Tetragonal MgZrCuRh from first principles

MgZrCuRh was derived from MgZrRuRh (F-43m) by rearranging the Mg and Zr atoms into a pattern of space group P-42m, then replacing Ru by Cu.

Our DFT code relaxed the cell in r2SCAN, with our DFT code's soft PAW datasets, plane waves to 500 eV, Gaussian smearing of 0.1 eV. A copy was also relaxed with the hybrid HSE06 (our DFT code) and PBEsol (our DFT code).

Computing times, on virtual CPUs of a shared AMD EPYC server
Method | k-points | One run
r2SCAN (our DFT code) | 5×5×5 | 2.2 min on 1 CPU
PBEsol (our DFT code) | 5×5×5 | 74 s on 1 CPU
MS-PBEl (VASP) | 5×5×5 | not given
r2SCAN+rVV10 (our DFT code) | 5×5×5 | 58 s on 1 CPU
HSE06 (our DFT code) | 5×5×5 | 65 s on 8 CPUs
HSEsol+SOC (our DFT code) | 5×5×5 | 5.7 min on 16 CPUs
One run is the wall time to compute the 16-atom cell from scratch, at fixed geometry with those k-points, plus any analysis of its bands, orbitals and charges, which differs between methods.

HSE06 tends to make a metal's bands too wide and its moments too large, so a GGA is often nearer to measurement. The density of states is a broadened average over interpolated bands, and can be 20% or more from the value at the Fermi level itself.

The crystal is tetragonal (P-42m). Its primitive cell in POSCAR format:
MgZrCuRh
1.0
-6.396 0 0
0 0 -6.396
0 -6.4041 0
Mg Zr Cu Rh
4 4 4 4
Direct
0 0 0
0 0.5 0.5
0.5 0 0.5
0.5 0.5 0.5
0.5 0.5 0
0.5 0 0
0 0.5 0
0 0 0.5
0.2507 0.2507 0.2635
0.2507 0.7493 0.7365
0.7493 0.2507 0.7365
0.7493 0.7493 0.2635
0.7453 0.7453 0.7613
0.7453 0.2547 0.2387
0.2547 0.7453 0.2387
0.2547 0.2547 0.7613

At 0 K, PBEsol finds no imaginary vibration at the zone centre.

Property | Method and value
Formation energy (eV/atom) | r2SCAN gives −0.420, HSE06 gives −0.482, PBEsol gives −0.382
Volume per atom (Å³) | r2SCAN gives 16.37, HSE06 gives 16.44, PBEsol gives 16.08
Bulk modulus (GPa) | r2SCAN gives 121, PBEsol gives 124
Density of states within 0.4 eV of E_F (states/eV per atom) | r2SCAN gives 0.59, HSE06 gives 0.51, PBEsol gives 0.62
Shear modulus (GPa) | r2SCAN gives 42, PBEsol gives 42

It has no band gap in r2SCAN. It has none in HSE06 or HSEsol+SOC either.